Relaxed structures: Ti3Cr2N5

Films of Ti3Cr2N5 with (100) faces were cut to different thicknesses. Each has the bulk's composition, and bare surfaces. Indices refer to the conventional cell of the ordered crystal (C2/m). On the cubic axes of the simpler crystal in which Ti and Cr aren't told apart, (100) is of the type {211}. The in-plane lattice was held at the bulk's, and all atoms relaxed.

Ti3Cr2N5 (C2/m), spin-polarized, relaxed in PBEsol:
{"group": "C2/m", "cell": {"a": 9.752, "b": 2.954, "c": 7.096, "beta": 119.08}, "sites": [["Cr", "4i", 0.0978, 0.5, 0.8886], ["N", "2a", 0, 0, 0], ["N", "4i", 0.1021, 0.5, 0.4014], ["N", "4i", 0.2007, 0, 0.8113], ["Ti", "2c", 0, 0, 0.5], ["Ti", "4i", 0.1936, 0, 0.287]]}

The (100) surface of Ti3Cr2N5 (C2/m), 4.3 Å film, spin-polarized, relaxed in PBEsol:
10
Lattice="7.0963 0 0 0 2.9543 0 0 0 16.4205" pbc="T T F"
N 0.298 1.477 6.64
Ti 3.502 1.477 6.727
Cr 1.01 0 7.317
N 4.691 0 7.324
N 2.37 1.477 8.21
Ti 5.918 1.477 8.21
N 0.049 0 9.097
Cr 3.73 0 9.103
Ti 1.238 1.477 9.693
N 4.442 1.477 9.78

The (100) surface of Ti3Cr2N5 (C2/m), 8.5 Å film, spin-polarized, relaxed in PBEsol:
20
Lattice="7.0963 0 0 0 2.9543 0 0 0 20.6815" pbc="T T F"
N 0.417 1.477 6.635
Ti 3.444 1.477 6.76
N 4.674 0 7.257
Cr 1.01 0 7.403
Ti 5.889 1.477 8.105
N 2.375 1.477 8.287
Cr 3.596 0 9.078
N 7.085 0 9.068
Ti 1.246 1.477 9.925
N 4.691 1.477 9.879
N 2.418 0 10.802
Ti 5.864 0 10.756
N 0.024 1.477 11.614
Cr 3.514 1.477 11.604
N 4.734 0 12.395
Ti 1.221 0 12.577
Cr 6.099 1.477 13.279
N 2.436 1.477 13.425
Ti 3.666 0 13.922
N 6.693 0 14.046

The (100) surface of Ti3Cr2N5 (C2/m), 12.8 Å film, spin-polarized, relaxed in PBEsol:
30
Lattice="7.0963 0 0 0 2.9543 0 0 0 24.9426" pbc="T T F"
N 0.394 1.477 6.636
Ti 3.448 1.477 6.749
N 4.675 0 7.26
Cr 1 0 7.394
Ti 5.87 1.477 8.12
N 2.377 1.477 8.271
Cr 3.591 0 9.079
N 7.079 0 9.066
Ti 1.243 1.477 9.896
N 4.684 1.477 9.896
N 2.451 0 10.777
Ti 5.854 0 10.792
N 0 1.477 11.597
Cr 3.479 1.477 11.652
Ti 1.192 0 12.471
N 4.74 0 12.471
N 2.383 1.477 13.345
Cr 6 1.477 13.29
Ti 3.625 0 14.151
N 7.029 0 14.166
Ti 1.14 1.477 15.047
N 4.796 1.477 15.046
N 2.401 0 15.877
Cr 5.889 0 15.864
N 0.007 1.477 16.672
Ti 3.61 1.477 16.823
Cr 1.384 0 17.548
N 4.805 0 17.683
Ti 6.032 1.477 18.194
N 1.989 1.477 18.307

The (100) surface of Ti3Cr2N5 (C2/m), 17.0 Å film, spin-polarized, relaxed in PBEsol:
40
Lattice="7.0963 0 0 0 2.9543 0 0 0 29.2037" pbc="T T F"
N 0.39 1.477 6.635
Ti 3.447 1.477 6.748
N 4.674 0 7.259
Cr 0.999 0 7.392
Ti 5.866 1.477 8.121
N 2.376 1.477 8.269
Cr 3.587 0 9.079
N 7.079 0 9.063
Ti 1.246 1.477 9.895
N 4.685 1.477 9.895
N 2.448 0 10.78
Ti 5.859 0 10.792
N 0 1.477 11.596
Cr 3.48 1.477 11.647
Ti 1.176 0 12.48
N 4.743 0 12.464
N 2.375 1.477 13.34
Cr 5.996 1.477 13.3
Ti 3.624 0 14.123
N 7.026 0 14.186
N 4.824 1.477 15.018
Ti 1.129 1.477 15.08
N 2.378 0 15.864
Cr 5.853 0 15.904
N 0.01 1.477 16.739
Ti 3.577 1.477 16.724
Cr 1.273 0 17.556
N 4.754 0 17.608
N 2.306 1.477 18.424
Ti 5.99 1.477 18.411
N 0.069 0 19.309
Ti 3.507 0 19.309
Cr 1.166 1.477 20.125
N 4.771 1.477 20.14
N 2.378 0 20.934
Ti 5.983 0 21.083
Cr 3.754 1.477 21.812
N 0.079 1.477 21.944
Ti 1.307 0 22.456
N 4.364 0 22.569
